Relaxed structures: YHg3

In YHg3, one Hg atom in 18 was replaced by Ag or Au. All runs used one cell of 24 atoms, in which the atoms and the lattice relaxed.

YHg3 (P63/mmc), relaxed in HSE06:
{"group": "P6_3/mmc", "cell": {"a": 6.634, "c": 4.932}, "sites": [["Hg", "6h", 0.1647, 0.3294, 0.25], ["Y", "2d", "1/3", "2/3", 0.75]]}

YHg3 (P63/mmc), relaxed in HISS:
{"group": "P6_3/mmc", "cell": {"a": 6.628, "c": 4.915}, "sites": [["Hg", "6h", 0.164, 0.328, 0.75], ["Y", "2c", "1/3", "2/3", 0.25]]}

Ag substituting for Hg in YHg3 (P63/mmc), 1 in 18, relaxed in r2SCAN:
24
Lattice="6.6478 0 4.897 -3.3387 5.6755 4.9166 -3.3387 -5.6755 4.9166" pbc="T T T"
Hg -1.588 -1.012 3.739
Hg 1.568 -0.97 3.701
Hg 0.009 1.906 3.677
Hg -1.636 -4.611 6.147
Ag -0.012 -1.894 6.138
Y -3.377 -1.845 6.139
Y 3.352 -1.845 6.136
Hg -1.595 0.883 6.121
Hg -3.311 3.816 6.102
Y -0.012 3.826 6.138
Hg 1.571 0.883 6.154
Hg 5.052 0.928 6.17
Hg 1.563 -1.012 8.537
Y -3.346 1.847 8.521
Hg 3.312 -3.813 8.586
Hg -1.593 -0.97 8.574
Hg -5.026 -0.919 8.623
Y 3.312 1.833 8.586
Hg -0.033 1.906 8.598
Hg 1.663 4.757 8.569
Y -0.017 -3.829 8.67
Hg 1.571 0.928 11.002
Hg -1.728 1.065 11.045
Hg -0.052 -1.86 11.09

Ag substituting for Hg in YHg3 (P63/mmc), 1 in 18, relaxed in PBEsol:
24
Lattice="6.5412 0 4.8571 -3.2764 5.6126 4.8646 -3.2764 -5.6126 4.8646" pbc="T T T"
Hg 0.01 1.876 3.64
Hg -1.566 -0.984 3.693
Hg 1.557 -0.949 3.667
Hg -3.251 3.779 6.045
Hg -1.601 -4.58 6.083
Ag -0.005 -1.871 6.078
Y -3.305 -1.842 6.075
Y 3.295 -1.842 6.08
Hg -1.565 0.868 6.062
Hg 1.555 0.868 6.093
Hg 4.961 0.914 6.107
Y -0.005 3.768 6.078
Y -3.277 1.846 8.445
Hg 3.266 -3.772 8.506
Hg 1.556 -0.984 8.462
Hg -4.926 -0.907 8.53
Hg -1.567 -0.949 8.489
Y 3.266 1.832 8.506
Hg -0.02 1.876 8.515
Hg 1.64 4.706 8.49
Y -0.009 -3.766 8.575
Hg 1.571 0.914 10.905
Hg -1.685 1.033 10.937
Hg -0.035 -1.833 10.975

Ag substituting for Hg in YHg3 (P63/mmc), 1 in 18, relaxed in HSE06:
24
Lattice="6.6606 0 4.9094 -3.3461 5.6865 4.9303 -3.3461 -5.6865 4.9303" pbc="T T T"
Hg -1.59 -1.002 3.742
Hg 1.571 -0.968 3.705
Hg 0.007 1.911 3.685
Y 3.355 -1.845 6.15
Hg -1.596 0.887 6.141
Hg -3.32 3.819 6.123
Hg -1.65 -4.634 6.16
Ag -0.013 -1.907 6.154
Y -3.381 -1.845 6.159
Hg 1.57 0.887 6.168
Hg 5.067 0.932 6.179
Y -0.013 3.831 6.154
Y -3.354 1.848 8.55
Hg 3.317 -3.809 8.609
Hg -1.598 -0.968 8.603
Hg 1.564 -1.002 8.566
Hg -5.047 -0.923 8.645
Y 3.317 1.834 8.609
Hg -0.034 1.911 8.623
Hg 1.675 4.763 8.593
Y -0.019 -3.839 8.689
Hg 1.567 0.932 11.039
Hg -0.053 -1.867 11.116
Hg -1.722 1.053 11.079

Ag substituting for Hg in YHg3 (P63/mmc), 1 in 18, relaxed in HISS:
24
Lattice="6.6647 0 4.8925 -3.3496 5.6724 4.9153 -3.3496 -5.6724 4.9153" pbc="T T T"
Hg -1.576 -0.996 3.73
Hg 1.561 -0.963 3.691
Hg 0.009 1.907 3.673
Hg -1.661 -4.626 6.14
Ag -0.014 -1.906 6.135
Y -3.386 -1.828 6.139
Y 3.357 -1.828 6.13
Hg -1.583 0.883 6.122
Hg 1.554 0.883 6.147
Hg -3.322 3.812 6.104
Y -0.014 3.83 6.135
Hg 5.09 0.93 6.159
Hg 1.547 -0.996 8.54
Y -3.359 1.831 8.518
Hg 3.318 -3.797 8.581
Hg -1.589 -0.963 8.578
Hg -5.068 -0.922 8.618
Y 3.318 1.818 8.581
Hg -0.037 1.907 8.597
Hg 1.69 4.751 8.567
Y -0.019 -3.842 8.666
Hg 1.546 0.93 11.003
Hg -1.717 1.047 11.044
Hg -0.056 -1.86 11.081

Au substituting for Hg in YHg3 (P63/mmc), 1 in 18, relaxed in r2SCAN:
24
Lattice="6.5194 0 4.9063 -3.2454 5.831 4.8874 -3.2454 -5.831 4.8874" pbc="T T T"
Hg -1.661 -0.906 3.659
Hg 1.665 -0.928 3.692
Hg -0.002 1.814 3.663
Hg -1.574 -4.935 6.108
Y -3.185 -2.103 6.099
Y 3.209 -2.103 6.136
Au 0.012 -1.823 6.117
Hg -1.643 0.906 6.129
Hg 1.667 0.906 6.106
Hg 4.802 0.944 6.092
Y 0.012 3.743 6.117
Hg -3.263 4.001 6.107
Y 0.011 -3.67 8.484
Hg -4.794 -0.943 8.543
Hg -1.641 -0.928 8.542
Hg 3.272 -4.033 8.57
Hg 1.684 -0.906 8.575
Hg 0.026 1.814 8.571
Y 3.272 2.093 8.57
Y -3.232 2.161 8.637
Hg 1.572 4.888 8.579
Hg 0.042 -1.83 11.015
Hg -1.648 0.896 11.014
Hg 1.741 0.944 11.049

Au substituting for Hg in YHg3 (P63/mmc), 1 in 18, relaxed in PBEsol:
24
Lattice="6.4815 0 4.8655 -3.236 5.6719 4.8594 -3.236 -5.6719 4.8594" pbc="T T T"
Hg -0.005 1.859 3.641
Hg -1.593 -0.93 3.651
Hg 1.584 -0.923 3.66
Hg -1.613 -4.733 6.071
Y -3.198 -1.922 6.072
Au 0.004 -1.917 6.077
Y 3.206 -1.922 6.081
Hg -1.579 0.885 6.077
Hg 1.587 0.885 6.077
Hg 4.852 0.927 6.068
Hg -3.242 3.823 6.06
Y 0.004 3.757 6.077
Hg 3.245 -3.827 8.51
Y -0.005 -3.706 8.482
Hg -4.838 -0.917 8.505
Hg -1.576 -0.923 8.494
Hg 1.601 -0.93 8.502
Hg 0.013 1.859 8.513
Y 3.245 1.919 8.51
Y -3.223 1.966 8.531
Hg 1.61 4.755 8.508
Hg -1.616 0.939 10.941
Hg 0.014 -1.849 10.953
Hg 1.638 0.927 10.951

Au substituting for Hg in YHg3 (P63/mmc), 1 in 18, relaxed in HSE06:
24
Lattice="6.5318 0 4.9173 -3.2504 5.8386 4.8968 -3.2504 -5.8386 4.8968" pbc="T T T"
Hg -1.661 -0.914 3.671
Hg 1.662 -0.93 3.7
Hg -0.001 1.81 3.673
Hg -1.568 -4.926 6.124
Y -3.2 -2.105 6.115
Y 3.226 -2.105 6.144
Au 0.013 -1.832 6.13
Hg -1.64 0.897 6.133
Hg 1.666 0.897 6.126
Hg 4.817 0.94 6.113
Y 0.013 3.748 6.13
Hg -3.265 4.022 6.114
Y 0.013 -3.683 8.522
Hg 3.279 -4.047 8.588
Hg -4.8 -0.934 8.568
Hg -1.637 -0.93 8.559
Hg 1.687 -0.914 8.588
Hg 0.026 1.81 8.586
Y 3.279 2.099 8.588
Y -3.238 2.156 8.634
Hg 1.575 4.905 8.588
Hg 0.04 -1.817 11.041
Hg -1.656 0.913 11.032
Hg 1.74 0.94 11.063

Au substituting for Hg in YHg3 (P63/mmc), 1 in 18, relaxed in HISS:
24
Lattice="6.5135 0 4.8981 -3.2414 5.8478 4.8779 -3.2414 -5.8478 4.8779" pbc="T T T"
Hg -1.658 -0.905 3.655
Hg 1.661 -0.925 3.687
Hg 0 1.794 3.658
Hg -1.562 -4.945 6.102
Y -3.193 -2.121 6.088
Y 3.218 -2.121 6.123
Au 0.013 -1.796 6.106
Hg -1.64 0.893 6.11
Hg 1.665 0.893 6.102
Hg 4.802 0.934 6.088
Y 0.013 3.741 6.106
Hg -3.257 4.049 6.091
Y 0.015 -3.68 8.488
Hg -4.785 -0.93 8.535
Hg -1.635 -0.925 8.525
Hg 3.27 -4.079 8.555
Hg 1.683 -0.905 8.556
Hg 0.026 1.794 8.553
Y 3.27 2.113 8.555
Y -3.23 2.168 8.601
Hg 1.569 4.918 8.555
Hg 0.041 -1.799 10.999
Hg -1.654 0.903 10.987
Hg 1.737 0.934 11.021
